Relaxed structures: YFeIn

Hydrostatic pressure was applied to YFeIn. The atoms and the lattice relaxed at each pressure.

YFeIn (C2/m), spin-polarized, relaxed in PBEsol:
{"group": "C2/m", "cell": {"a": 12.912, "b": 3.809, "c": 5.102, "beta": 103.27}, "sites": [["Fe", "4i", 0.2276, 0, 0.9024], ["In", "4i", 0.0749, 0.5, 0.788], ["Y", "4i", 0.1369, 0, 0.3261]]}

YFeIn (C2/m), spin-polarized, relaxed in HSE06 (doubtful):
{"group": "C2/m", "cell": {"a": 12.604, "b": 4.243, "c": 5.253, "beta": 102.38}, "sites": [["Fe", "4i", 0.216, 0, 0.8754], ["In", "4i", 0.0813, 0.5, 0.7913], ["Y", "4i", 0.1212, 0, 0.3139]]}

YFeIn (C2/m), at 2 GPa, spin-polarized, relaxed in PBEsol:
{"group": "C2/m", "cell": {"a": 12.811, "b": 3.787, "c": 5.056, "beta": 103.3}, "sites": [["Fe", "4i", 0.2273, 0, 0.9016], ["In", "4i", 0.0741, 0.5, 0.7881], ["Y", "4i", 0.1367, 0, 0.3272]]}

YFeIn (C2/m), at 2 GPa, spin-polarized, relaxed in HSE06 (doubtful):
{"group": "C2/m", "cell": {"a": 12.485, "b": 4.207, "c": 5.187, "beta": 102.37}, "sites": [["Fe", "4i", 0.2164, 0, 0.874], ["In", "4i", 0.0803, 0.5, 0.7898], ["Y", "4i", 0.1215, 0, 0.3133]]}

YFeIn (C2/m), at 4 GPa, spin-polarized, relaxed in PBEsol:
{"group": "C2/m", "cell": {"a": 12.722, "b": 3.765, "c": 5.018, "beta": 103.3}, "sites": [["Fe", "4i", 0.2271, 0, 0.9005], ["In", "4i", 0.0734, 0.5, 0.7882], ["Y", "4i", 0.1365, 0, 0.3279]]}

YFeIn (C2/m), at 4 GPa, spin-polarized, relaxed in HSE06 (doubtful):
{"group": "C2/m", "cell": {"a": 12.384, "b": 4.173, "c": 5.133, "beta": 102.48}, "sites": [["Fe", "4i", 0.2165, 0, 0.8733], ["In", "4i", 0.0793, 0.5, 0.7893], ["Y", "4i", 0.122, 0, 0.3136]]}

YFeIn (C2/m), at 6 GPa, spin-polarized, relaxed in PBEsol:
{"group": "C2/m", "cell": {"a": 12.641, "b": 3.745, "c": 4.985, "beta": 103.31}, "sites": [["Fe", "4i", 0.2269, 0, 0.8994], ["In", "4i", 0.0728, 0.5, 0.7882], ["Y", "4i", 0.1363, 0, 0.3286]]}

YFeIn (C2/m), at 6 GPa, spin-polarized, relaxed in HSE06 (doubtful):
{"group": "C2/m", "cell": {"a": 12.299, "b": 4.14, "c": 5.084, "beta": 102.58}, "sites": [["Fe", "4i", 0.2165, 0, 0.8732], ["In", "4i", 0.0783, 0.5, 0.789], ["Y", "4i", 0.1226, 0, 0.3146]]}

YFeIn (C2/m), at 8 GPa, spin-polarized, relaxed in PBEsol:
{"group": "C2/m", "cell": {"a": 12.56, "b": 3.728, "c": 4.952, "beta": 103.3}, "sites": [["Fe", "4i", 0.2267, 0, 0.8984], ["In", "4i", 0.0723, 0.5, 0.7882], ["Y", "4i", 0.1362, 0, 0.3289]]}

YFeIn (C2/m), at 8 GPa, spin-polarized, relaxed in HSE06 (doubtful):
{"group": "C2/m", "cell": {"a": 12.216, "b": 4.111, "c": 5.042, "beta": 102.64}, "sites": [["Fe", "4i", 0.2166, 0, 0.8729], ["In", "4i", 0.0775, 0.5, 0.7886], ["Y", "4i", 0.1231, 0, 0.3152]]}
